Relaxed structures: CoNi2Ge4

In CoNi2Ge4, every Ge atom was replaced by Si, In or Sn. Each began in the structure of CoNi2Ge4, and the atoms and the lattice relaxed within its symmetry.

CoNi2In4 (R-3m), spin-polarized, relaxed in PBEsol (VASP):
{"group": "R-3m", "cell": {"a": 4.256, "c": 24.108}, "sites": [["Co", "3a", 0, 0, 0], ["In", "6c", 0, 0, 0.2054], ["In", "6c", 0, 0, 0.3783], ["Ni", "6c", 0, 0, 0.0947]]}

CoNi2Si4 (R-3m), held on the lattice of CoNi2Ge4, relaxed in r2SCAN (VASP):
{"group": "R-3m", "cell": {"a": 3.709, "c": 25.095}, "sites": [["Co", "3a", 0, 0, 0], ["Ni", "6c", 0, 0, 0.0991], ["Si", "6c", 0, 0, 0.1948], ["Si", "6c", 0, 0, 0.3766]]}

CoNi2Si4 (R-3m), held on the lattice of CoNi2Ge4, relaxed in PBEsol (VASP):
{"group": "R-3m", "cell": {"a": 3.701, "c": 25.003}, "sites": [["Co", "3a", 0, 0, 0], ["Ni", "6c", 0, 0, 0.0989], ["Si", "6c", 0, 0, 0.1956], ["Si", "6c", 0, 0, 0.3771]]}
